Computed properties of Na2CoNiO4 (P-3m1)

The starting structure is that of NaCoO2 (P6_3/mmc), with 1/2 of the Co replaced by Ni in one ordered arrangement.

Method
The geometry is from PBE (VASP, 520 eV cutoff) under symmetry constraints. Single-point runs followed with r2SCAN (Quantum ESPRESSO). Values from the machine-learned potential SevenNet-0 follow a separate relaxation.

Computing times, on virtual CPUs of a shared server
Method | k-points | One run
PBE (VASP) | 15×15×4 | not given
r2SCAN (Quantum ESPRESSO) | 15×15×4 | 33 min on 16 CPUs
SevenNet-0 | n/a | under 1 s on 1 CPU
One run is the wall time to compute the 8-atom cell from scratch, at fixed geometry with those k-points, plus any analysis of its bands, orbitals and charges, which differs between methods.

A machine-learned potential finds that this structure, once disturbed, distorts and gains at least 6 meV per atom. The density of states is a broadened average over interpolated bands, and can be 20% or more from the value at the Fermi level itself. PBE often misses the gap of magnetic compounds like this one. The spins were started parallel, and another order may lie lower.

Structure
{"space_group": "P-3m1 (No. 164)", "abc_angstrom": [2.953, 2.953, 10.533], "angles": [90, 90, 120], "sites": [["O", "2d", 0.3333, 0.6667, 0.4038], ["O", "2d", 0.3333, 0.6667, 0.0917], ["Na", "2d", 0.6667, 0.3333, 0.2484], ["Co", "1a", 0, 0, 0], ["Ni", "1b", 0, 0, 0.5]]}

Properties
Property | Method and value
Formation energy (eV/atom) | PBE gives −1.214
Spin moment per atom (μB) | PBE gives 0.13, r2SCAN gives 0.54
Volume per atom (Å³) | PBE gives 9.95, SevenNet-0 gives 10.54
Density of states at E_F (states/eV per atom) | PBE gives 0.38, r2SCAN gives 0.79

It has no band gap in PBE, and the states at the Fermi level are mainly Ni d, O p and Co d.

Stability
At 0 K, SevenNet-0 finds it unstable, with imaginary vibration at the zone centre (down to 55i cm⁻¹).